Monoclinic PbSbTe3 from first principles

PbSbTe3 was derived from GeSbTe3 (P21/m) by replacing Ge by Pb.

Our DFT code relaxed the cell in r2SCAN+rVV10, with our DFT code's soft PAW datasets, plane waves to 500 eV, Gaussian smearing of 0.1 eV. That geometry also served for the hybrid HSE12+SOC (our DFT code). A copy was also relaxed with rVV10 (our DFT code) and SCAN+rVV10 (VASP).

Computing times, on virtual CPUs of a shared Intel Xeon server
Method | k-points | One run
r2SCAN+rVV10 (our DFT code) | 4×7×3 | 71 s on 2 CPUs
r2SCAN+rVV10 (VASP) | 4×7×3 | not given
rVV10 (our DFT code) | 4×7×3 | 94 s on 1 CPU
SCAN (VASP) | 4×7×3 | not given
SCAN+rVV10 (VASP) | 4×7×3 | not given
HSE06 (our DFT code) | 4×7×3 | 92 s on 6 CPUs
HSE12+SOC (our DFT code) | 4×7×3 | 6 min on 16 CPUs
One run is the wall time to compute the 10-atom cell from scratch, at fixed geometry with those k-points, plus any analysis of its bands, orbitals and charges, which differs between methods.

An atom moved by 0.9 Å as the cell relaxed, so its bonds may not be those that it was built with. HSE12+SOC tends to make a metal's bands too wide and its moments too large, so a GGA is often nearer to measurement. HSE12 is a refit of the screened hybrid HSE06, with more exact exchange. SCAN+rVV10 is the meta-GGA SCAN with nonlocal correlation for dispersion forces. The density of states is a broadened average over interpolated bands, and can be 20% or more from the value at the Fermi level itself.

The crystal is monoclinic (P21/m). Its primitive cell in fractional coordinates:
a, b, c = 7.382, 4.403, 10.26 Å; α, β, γ = 90°, 99.23°, 90°
Pb 0.1393 0.75 0.189
Pb 0.8607 0.25 0.811
Sb 0.3495 0.75 0.7901
Sb 0.6505 0.25 0.2099
Te 0.9888 0.75 0.6319
Te 0.0112 0.25 0.3681
Te 0.527 0.75 0.3737
Te 0.473 0.25 0.6263
Te 0.7352 0.75 0.0068
Te 0.2648 0.25 0.9932

Formation energy (eV/atom): r2SCAN+rVV10 gives −0.189, rVV10 gives −0.151, SCAN+rVV10 gives −0.138
Volume per atom (Å³): r2SCAN+rVV10 gives 32.92, rVV10 gives 34.68, SCAN+rVV10 gives 32.17
Density of states at E_F (states/eV per atom): r2SCAN+rVV10 gives 0.54, rVV10 gives 0.62, HSE12+SOC gives 0.45, SCAN+rVV10 gives 0.44
Highest phonon at Γ (cm⁻¹): r2SCAN+rVV10 gives 149, rVV10 gives 133

It has no band gap in r2SCAN+rVV10, and the states at the Fermi level are mainly Te p. It has none in HSE06 or HSE12+SOC either.

At 0 K, r2SCAN+rVV10 finds no imaginary vibration at the zone centre.